Relaxed structures: PbHfO3

Hydrostatic pressure was applied to PbHfO3. The atoms and the lattice relaxed at each pressure.

PbHfO3 (Pm-3m), at 4 GPa, relaxed in PBEsol (VASP):
{"group": "Pm-3m", "cell": {"a": 4.078}, "sites": [["Hf", "1b", 0.5, 0.5, 0.5], ["O", "3c", 0, 0.5, 0.5], ["Pb", "1a", 0, 0, 0]]}

PbHfO3 (Pm-3m), at 8 GPa, relaxed in PBEsol (VASP):
{"group": "Pm-3m", "cell": {"a": 4.052}, "sites": [["Hf", "1b", 0.5, 0.5, 0.5], ["O", "3c", 0, 0.5, 0.5], ["Pb", "1a", 0, 0, 0]]}

PbHfO3 (Pm-3m), at 16 GPa, relaxed in PBEsol (VASP):
{"group": "Pm-3m", "cell": {"a": 4.006}, "sites": [["Hf", "1b", 0.5, 0.5, 0.5], ["O", "3c", 0, 0.5, 0.5], ["Pb", "1a", 0, 0, 0]]}
